Relaxed structures: Co3NiCu2

Films of Co3NiCu2 with (100) faces were cut to different thicknesses. Each has the bulk's composition, and bare surfaces. Indices refer to the conventional cell of the ordered crystal (C2/m). The in-plane lattice was held at the bulk's, and all atoms relaxed.

The (100) surface of Co3NiCu2 (C2/m), 4.1 Å film, spin-polarized, relaxed in PBE (Quantum ESPRESSO):
12
Lattice="7.5397 0 0 0 4.3301 0 0 0 15.0653" pbc="T T F"
Cu 1.299 1.436 6.352
Cu 6.241 1.436 6.352
Ni 0 3.603 6.445
Co 2.55 3.609 6.628
Co 4.99 3.609 6.628
Co 3.77 1.468 6.726
Co 0 0.735 8.339
Co 1.22 2.924 8.437
Co 6.319 2.924 8.437
Ni 3.77 2.93 8.621
Cu 2.471 0.767 8.713
Cu 5.069 0.767 8.713

The (100) surface of Co3NiCu2 (C2/m), 6.2 Å film, spin-polarized, relaxed in PBE (Quantum ESPRESSO):
18
Lattice="7.5397 0 0 0 4.3301 0 0 0 17.1307" pbc="T T F"
Cu 1.263 1.442 6.446
Cu 6.277 1.442 6.446
Co 3.77 1.48 6.517
Ni 0 3.618 6.565
Co 2.546 3.59 6.567
Co 4.993 3.59 6.567
Co 0 0.747 8.565
Cu 2.511 0.747 8.565
Cu 5.029 0.747 8.565
Co 1.249 2.912 8.565
Ni 3.77 2.912 8.565
Co 6.291 2.912 8.565
Co 3.77 0.015 10.614
Ni 0 2.206 10.565
Co 2.546 2.235 10.563
Co 4.993 2.235 10.563
Cu 1.263 0.052 10.685
Cu 6.277 0.052 10.685

The (100) surface of Co3NiCu2 (C2/m), 8.3 Å film, spin-polarized, relaxed in PBE (Quantum ESPRESSO):
24
Lattice="7.5397 0 0 0 4.3301 0 0 0 19.196" pbc="T T F"
Cu 1.274 1.428 6.408
Cu 6.266 1.428 6.408
Ni 0 3.605 6.526
Co 3.77 1.486 6.56
Co 2.548 3.581 6.591
Co 4.992 3.581 6.591
Co 0 0.743 8.466
Co 1.237 2.891 8.532
Co 6.303 2.891 8.532
Cu 2.518 0.751 8.595
Cu 5.022 0.751 8.595
Ni 3.77 2.918 8.603
Cu 1.252 0.034 10.601
Cu 6.288 0.034 10.601
Ni 0 2.198 10.593
Co 3.77 0.042 10.73
Co 2.533 2.224 10.664
Co 5.007 2.224 10.664
Co 1.222 1.535 12.605
Co 6.317 1.535 12.605
Co 0 3.629 12.636
Ni 3.77 1.511 12.67
Cu 2.496 3.687 12.788
Cu 5.044 3.687 12.788
